Relaxed structures: NdNaOS

In NdNaOS, every Na atom was replaced by Li, In or Au. Each began in the structure of NdNaOS, and the atoms and the lattice relaxed within its symmetry.

NdNaOS (P4/nmm), spin-polarized, relaxed in PBEsol (VASP):
{"group": "P4/nmm", "origin": 2, "cell": {"a": 3.989, "c": 9.145}, "sites": [["Na", "2b", 0.25, 0.75, 0.5], ["Nd", "2c", 0.25, 0.25, 0.8755], ["O", "2a", 0.25, 0.75, 0], ["S", "2c", 0.25, 0.25, 0.299]]}

NdAuOS (P4/nmm), spin-polarized, unstable to distortion according to a learned potential, relaxed in PBEsol (VASP):
{"group": "P4/nmm", "origin": 2, "cell": {"a": 3.938, "c": 8.727}, "sites": [["Au", "2b", 0.25, 0.75, 0.5], ["Nd", "2c", 0.25, 0.25, 0.8643], ["O", "2a", 0.25, 0.75, 0], ["S", "2c", 0.25, 0.25, 0.2905]]}

NdInOS (P4/nmm), held on the lattice of NdNaOS, spin-polarized, relaxed in PBEsol (VASP):
{"group": "P4/nmm", "origin": 2, "cell": {"a": 3.989, "c": 9.145}, "sites": [["In", "2b", 0.25, 0.75, 0.5], ["Nd", "2c", 0.25, 0.25, 0.8803], ["O", "2a", 0.25, 0.75, 0], ["S", "2c", 0.25, 0.25, 0.2509]]}
